ScAg2NiF7 (Imma)

The starting structure is that of Na2MgScF7 (Imma), with Mg replaced by Ni, and Na replaced by Ag.

VASP relaxed the atoms and the lattice in PBE+U, with PBE PAW potentials (F, Sc_sv, Ni_pv, Ag), a 520 eV cutoff, Gaussian smearing of 0.05 eV, U = 6.2 eV on Ni d and 4×4×4 k-points along the computed cell's own vectors. r2SCAN was run once at that geometry, with no U, from the same starting spins. The spins are collinear and spin–orbit coupling is left out, so no moment has an orbital part. An atom's moment is the part within a sphere round it, so the atoms' moments needn't add up to the cell's. In a test, such moments on V to Ni lay typically 0.2 to 0.4 μB from measured ordered moments. In a test, a search of spin orders like the one below ended with antiparallel spins for three in four known antiferromagnets, and with parallel ones for seven in eight ferromagnets.

Computing times, on virtual CPUs of a shared server
Method | k-points | Work | Runs | Total CPU time
PBE+U (VASP) | 4×4×4 | 1 cell of 22 atoms, relaxed | 4 | 3.7 h
r2SCAN (VASP) | 4×4×4 | 1 cell of 22 atoms, fixed geometry | 1 | 2.5 h
A total includes any relaxation, mostly from another method's geometry, and further runs for band edges, spin states, other properties or references, whose cells and meshes can differ.

The PBE+U formation energy is against the pure elements, each relaxed by the same method but with no U on Ni. It includes the fitted corrections of Wang et al. (2021) that the Materials Project uses: −0.462 eV for each F and −2.541 eV for each Ni. In a test on known compounds, such values lay typically 0.05 eV per atom from measured enthalpies, and over 0.18 in one case of ten. It doesn't show whether the crystal is stable against other compounds.

The crystal is orthorhombic (Imma). Its 22-atom cell in fractional coordinates:
a, b, c = 7.636, 7.636, 7.636 Å; α, β, γ = 120.88°, 91.34°, 117.6°
F 0.3232 0.7261 0.5971
F 0.629 0.7261 0.9029
F 0.0433 0.6242 0.8142
F 0.31 0.2291 0.6858
F 0.31 0.6242 0.0809
F 0.0433 0.2291 0.4191
F 0.9567 0.7709 0.5809
F 0.69 0.3758 0.9191
F 0.69 0.7709 0.3142
F 0.9567 0.3758 0.1858
F 0.0843 0.8343 0.25
F 0.6768 0.2739 0.4029
F 0.371 0.2739 0.0971
F 0.9157 0.1657 0.75
Sc 0 0.5 0.5
Sc 0.5 0.5 0
Ni 0 0 0.5
Ni 0 0.5 0
Ag 0.5 0 0.5
Ag 0 0 0
Ag 0.5 0.5 0.5
Ag 0.5 0 0

Spin moments in μB, in the same order of atoms:
PBE+U: 0.00 0.00 −0.02 0.02 −0.02 0.02 0.02 −0.02 0.02 −0.02 0.00 0.00 0.00 0.00 0.00 0.00 1.84 −1.84 0.00 0.00 0.00 0.00
r2SCAN: 0.00 0.00 −0.03 0.03 −0.03 0.03 0.03 −0.03 0.03 −0.03 0.00 0.00 0.00 0.00 0.00 0.00 1.76 −1.76 0.00 0.00 0.00 0.00

Property | Method and value
Net spin moment of the 22-atom cell | PBE+U gives 0.00 μB, r2SCAN gives 0.00 μB
Formation energy | PBE+U gives −2.640 eV/atom
Volume | PBE+U gives 14.46 Å³ per atom

In PBE+U the state given has antiparallel spins that cancel, and a gap at the computed k-points. Its spins started with sizes of 3 μB on Ni. The crystal was first relaxed from a start with parallel spins, and one other pattern of signs was then tried at that geometry. That lay 7 meV per atom of Ni below the first state, so it was relaxed in its turn and is the one given. The first had parallel spins, with a net moment of 4.00 μB for this cell. So small a difference leaves the true order open. The relaxation kept the symmetry of the atoms and their starting spins. Any distortions of under 0.02 Å were then averaged out.

The measured lattice constant a is 7.463 Å (quoted by Cai et al., 2009), while PBE+U gives 7.534 Å. The measured lattice constant c is 7.771 Å (quoted by Cai et al., 2009), while PBE+U gives 7.911 Å. The measured lattice constant b is 10.54 Å (quoted by Cai et al., 2009), while PBE+U gives 10.672 Å.